Orthorhombic Y3ScSb3Te from first principles

Y3ScSb3Te was modelled from Sc4Sb3Te (Cmmm) by replacing 75% of the Sc by Y in an ordered pattern.

The geometry is from r2SCAN (VASP, 450 eV cutoff) under symmetry constraints. Single-point runs followed with the hybrid HSE06 (VASP). Values from PBEsol (VASP) and the machine-learned potential PET-OMat-S follow a separate relaxation.

Computing times, on virtual CPUs of a shared AMD EPYC server
Method | k-points | One run
r2SCAN (VASP) | 5×5×9 | 2.6 min on 4 CPUs
PBEsol (VASP) | 5×5×9 | 5 min on 1 CPU
HSE06 (VASP) | 4×4×8 | 20 min on 12 CPUs
PET-OMat-S | n/a | under 1 s on 1 CPU
One run is the wall time to compute the 8-atom cell from scratch, at fixed geometry with those k-points, plus any analysis of its bands, orbitals and charges, which differs between methods. HSE06 (VASP) takes its exact exchange from every second k-point along each axis.

HSE06 tends to make a metal's bands too wide and its moments too large, so a GGA is often nearer to measurement. The density of states is a broadened average over interpolated bands, and can be 20% or more from the value at the Fermi level itself.

The crystal is orthorhombic (Amm2). Its primitive cell in extended XYZ format, in Å:
8
Lattice="4.3383 -6.1208 0 4.3383 6.1208 0 0 0 4.3364" pbc="T T T"
Sc 2.258 0 0
Y 6.439 0 0
Y 4.334 -3.032 2.168
Y 4.334 3.032 2.168
Sb 4.258 0 2.168
Sb 2.165 3.002 0
Sb 2.165 -3.002 0
Te 0.076 0 2.168

Property | Method and value
Formation energy (eV/atom) | r2SCAN gives −1.405, PBEsol gives −1.214, PET-OMat-S gives −1.174
Volume per atom (Å³) | r2SCAN gives 28.79, PBEsol gives 27.56, PET-OMat-S gives 28.77
Bulk modulus (GPa) | PET-OMat-S gives 59
Density of states within 0.4 eV of E_F (states/eV per atom) | r2SCAN gives 0.30, HSE06 gives 0.24, PBEsol gives 0.31

It has no band gap in r2SCAN, and the states at the Fermi level are mainly Y d and Sc d. It has none in HSE06 either.

At 0 K, PET-OMat-S finds no imaginary vibration in a supercell of 16 atoms. Its r2SCAN energy of mixing from Sc4Sb3Te and Y4Sb3Te in the Cmmm structure is +12 meV/atom.